Relaxed structures: Fe2CoNi2

In Fe2CoNi2, every Co atom was replaced by Mn, Ru or Pt. Each began in the structure of Fe2CoNi2, and the atoms and the lattice relaxed within its symmetry.

Fe2MnNi2 (I4mm), spin-polarized, relaxed in PBEsol (VASP) (doubtful):
{"group": "I4mm", "cell": {"a": 2.446, "c": 17.657}, "sites": [["Fe", "2a", 0, 0, 0.2004], ["Fe", "2a", 0, 0, 0.4014], ["Mn", "2a", 0, 0, 0.9983], ["Ni", "2a", 0, 0, 0.5991], ["Ni", "2a", 0, 0, 0.8008]]}

Fe2RuNi2 (I4mm), held on the lattice of Fe2CoNi2, spin-polarized, relaxed in PBEsol (VASP):
{"group": "I4mm", "cell": {"a": 2.455, "c": 17.766}, "sites": [["Fe", "2a", 0, 0, 0.202], ["Fe", "2a", 0, 0, 0.3962], ["Ni", "2a", 0, 0, 0.6044], ["Ni", "2a", 0, 0, 0.7993], ["Ru", "2a", 0, 0, 0.998]]}
